BaCa4V5O15 (P1)

The starting structure is that of BaSr4Ti5O15 (P4/mmm), with Ti replaced by V, and Sr replaced by Ca.

VASP relaxed the atoms and the lattice in PBE+U, with PBE PAW potentials (O, Ca_pv, V_pv, Ba_sv_GW), a 520 eV cutoff, Gaussian smearing of 0.05 eV, U = 3.25 eV on V d and 6×6×1 k-points along the computed cell's own vectors. r2SCAN was run once at that geometry, with no U, from the same starting spins. The spins are collinear and spin–orbit coupling is left out, so no moment has an orbital part. An atom's moment is the part within a sphere round it, so the atoms' moments needn't add up to the cell's. In a test, such moments on V to Ni lay typically 0.2 to 0.4 μB from measured ordered moments. In a test, a search of spin orders like the one below ended with antiparallel spins for three in four known antiferromagnets, and with parallel ones for seven in eight ferromagnets.

Computing times, on virtual CPUs of a shared server
Method | k-points | Work | Runs | Total CPU time
PBE+U (VASP) | 6×6×1 | 1 cell of 25 atoms, relaxed | 36 | 37 h
r2SCAN (VASP) | 6×6×1 | 1 cell of 25 atoms, fixed geometry | 1 | 2.1 h
A total includes any relaxation, mostly from another method's geometry, and further runs for band edges, spin states, other properties or references, whose cells and meshes can differ.

The relaxed crystal lies within 0.1 Å of the higher symmetry Pm. In a test of crystals so near a higher symmetry, about one in twenty had stopped over 1 meV per atom short of its minimum. The PBE+U formation energy is against the pure elements, each relaxed by the same method but with no U on V. It includes the fitted corrections of Wang et al. (2021) that the Materials Project uses: −0.687 eV for each O and −1.700 eV for each V. In a test on known compounds, such values lay typically 0.05 eV per atom from measured enthalpies, and over 0.18 in one case of ten. It doesn't show whether the crystal is stable against other compounds.

The crystal is triclinic (P1). Its 25-atom cell in JSON:
{"lattice_angstrom": [[3.955, 0.0122, -0.0031], [0.0122, 3.9117, 0.0], [-0.0153, 0.0001, 19.292]], "species": ["O", "O", "O", "O", "O", "O", "O", "O", "O", "O", "O", "O", "O", "O", "O", "Ca", "Ca", "Ca", "Ca", "V", "V", "V", "V", "V", "Ba"], "fractional": [[0.5091, 0.4982, 0.9998], [0.5281, 0.4995, 0.2057], [0.5334, 0.5042, 0.3997], [0.5356, 0.5045, 0.5997], [0.5265, 0.5003, 0.7937], [0.5396, 0.9845, 0.1076], [0.5022, 0.0041, 0.3019], [0.5553, 0.9962, 0.4997], [0.5001, 0.0049, 0.6969], [0.5377, 0.9853, 0.892], [0.028, 0.473, 0.1082], [0.0019, 0.5036, 0.3031], [0.0291, 0.4886, 0.4999], [0.0007, 0.5054, 0.6968], [0.0263, 0.474, 0.8913], [0.9417, 0.0111, 0.211], [0.9246, 0.0053, 0.3954], [0.9245, 0.0055, 0.6037], [0.934, 0.0099, 0.7885], [0.4897, 0.5083, 0.1049], [0.4803, 0.5052, 0.3022], [0.473, 0.5042, 0.4995], [0.4776, 0.5059, 0.6966], [0.4861, 0.5072, 0.8943], [0.0046, 0.9975, 0.9996]]}

Spin moments in μB, in the same order of atoms:
PBE+U: 0.00 −0.03 −0.03 −0.03 −0.02 −0.02 0.02 0.01 0.02 0.02 −0.03 0.02 −0.06 0.02 0.03 0.01 0.01 0.00 0.00 0.98 1.00 0.97 0.98 −0.98 0.00
r2SCAN: 0.00 −0.05 −0.03 −0.04 −0.01 −0.05 0.00 −0.01 0.00 0.05 −0.05 −0.01 −0.06 −0.01 0.05 0.00 0.00 0.00 0.00 0.98 0.99 0.98 0.85 −1.01 0.00

Property | Method and value
Net spin moment of the 25-atom cell | PBE+U gives 3.00 μB, r2SCAN gives 2.78 μB
Formation energy | PBE+U gives −2.868 eV/atom
Volume | PBE+U gives 11.94 Å³ per atom

In PBE+U the state given has antiparallel spins that don't cancel, and a gap at the computed k-points. Its spins started with sizes of 3 μB on V. The crystal was first relaxed from a start with parallel spins, and two other patterns of signs were then tried at that geometry. The lower lay 2 meV per atom of V below the first state, so it was relaxed in its turn and was taken further. The first had parallel spins, with a net moment of 5.00 μB for this cell. So small a difference leaves the true order open. While the symmetry was kept, the lowest of these states had partly filled d levels and no gap. So it was relaxed again with no symmetry, which lets the d orbitals fill otherwise. That lowered it by 17 meV per atom, and gave the structure and values here. The orders weren't compared again. Any distortions of under 0.02 Å were then averaged out. The crystal started in the space group P4/mmm and ended in P1. That change may belong to this one state at 0 K, and need not be seen in a sample.